Cubic LaPd4Ag from first principles

LaPd4Ag was modelled from LaPt4Ag (F-43m) by replacing Pt by Pd.

Our DFT code relaxed the cell in r2SCAN, with our DFT code's soft PAW datasets, plane waves to 500 eV, Gaussian smearing of 0.1 eV. A copy was also relaxed with the hybrid HSE06 (our DFT code), PBEsol (our DFT code) and the machine-learned potential PET-OMat-S.

Computing times, on virtual CPUs of a shared AMD EPYC server
Method | k-points | One run
r2SCAN (our DFT code) | 8×8×8 | 33 s on 1 CPU
PBEsol (our DFT code) | 8×8×8 | 21 s on 1 CPU
SCAN (GPAW) | 8×8×8 | not given
OFR2 (VASP) | 8×8×8 | not given
HSE06 (our DFT code) | 7×7×7 | 52 s on 6 CPUs
PET-OMat-S | n/a | under 1 s on 1 CPU
PBEsol+DMFT (w2dynamics) | 14×14×14 | not given
One run is the wall time to compute the 6-atom cell from scratch, at fixed geometry with those k-points, plus any analysis of its bands, orbitals and charges, which differs between methods. DMFT's k-points and times are for primitive cells, which can have fewer atoms, and one run covers its bands and all the iterations of its loop.

HSE06 tends to make a metal's bands too wide and its moments too large, so a GGA is often nearer to measurement. The density of states is a broadened average over interpolated bands, and can be 20% or more from the value at the Fermi level itself.

The crystal is cubic (F-43m). Its primitive cell in extended XYZ format, in Å:
6
Lattice="0 3.8067 3.8067 3.8067 0 3.8067 3.8067 3.8067 0" pbc="T T T"
Ag 5.71 5.71 5.71
La 0 0 0
Pd 4.754 2.86 4.754
Pd 4.754 4.754 2.86
Pd 2.86 2.86 2.86
Pd 2.86 4.754 4.754

Formation energy (eV/atom): r2SCAN gives −0.568, HSE06 gives −0.662, PBEsol gives −0.522, PET-OMat-S gives −0.559
Volume per atom (Å³): r2SCAN gives 18.39, HSE06 gives 18.50, PBEsol gives 17.81, PET-OMat-S gives 18.80
Bulk modulus (GPa): r2SCAN gives 127, HSE06 gives 117, PBEsol gives 138, PET-OMat-S gives 110
Density of states at E_F (states/eV per atom): r2SCAN gives 0.78, HSE06 gives 0.69, PBEsol gives 0.77
Shear modulus (GPa): r2SCAN gives 42, PBEsol gives 49, PET-OMat-S gives 37
Debye temperature from elasticity (K): r2SCAN gives 257, PBEsol gives 277, PET-OMat-S gives 245
Highest phonon at Γ (cm⁻¹): HSE06 gives 262, PBEsol gives 279, PET-OMat-S gives 256

It has no band gap in r2SCAN. It has none in HSE06 either. Dynamical mean-field theory (PBEsol+DMFT in w2dynamics; U = 5.1 eV and J = 0.7 eV on Pd d; no 4f states) describes the paramagnet at 600 K. Such results depend on U and J. The paramagnet is a Fermi liquid. It has a mass enhancement of 1.1 and no large unscreened d moment.

At 0 K, PBEsol finds no imaginary vibration at the zone centre.